Relaxed structures: InAlO3

In InAlO3, every Al atom was replaced by Sc or Ga. Each began in the structure of InAlO3, and the atoms and the lattice relaxed within its symmetry.

InGaO3 (R3), relaxed in PBEsol (VASP):
{"group": "R3", "cell": {"a": 5.229, "c": 15.095}, "sites": [["Ga", "3a", 0, 0, 0.0044], ["Ga", "3a", 0, 0, 0.6929], ["In", "3a", 0, 0, 0.2968], ["In", "3a", 0, 0, 0.4973], ["O", "9b", 0.013, 0.6218, 0.2644], ["O", "9b", 0.0163, 0.3394, 0.0718]]}

InScO3 (R3), held on the lattice of InAlO3, relaxed in PBEsol (VASP):
{"group": "R3", "cell": {"a": 5.098, "c": 14.991}, "sites": [["In", "3a", 0, 0, 0.5019], ["In", "3a", 0, 0, 0.7066], ["O", "9b", 0.0115, 0.3645, 0.257], ["O", "9b", 0.0552, 0.7077, 0.0742], ["Sc", "3a", 0, 0, 0.3015], ["Sc", "3a", 0, 0, 0.9964]]}
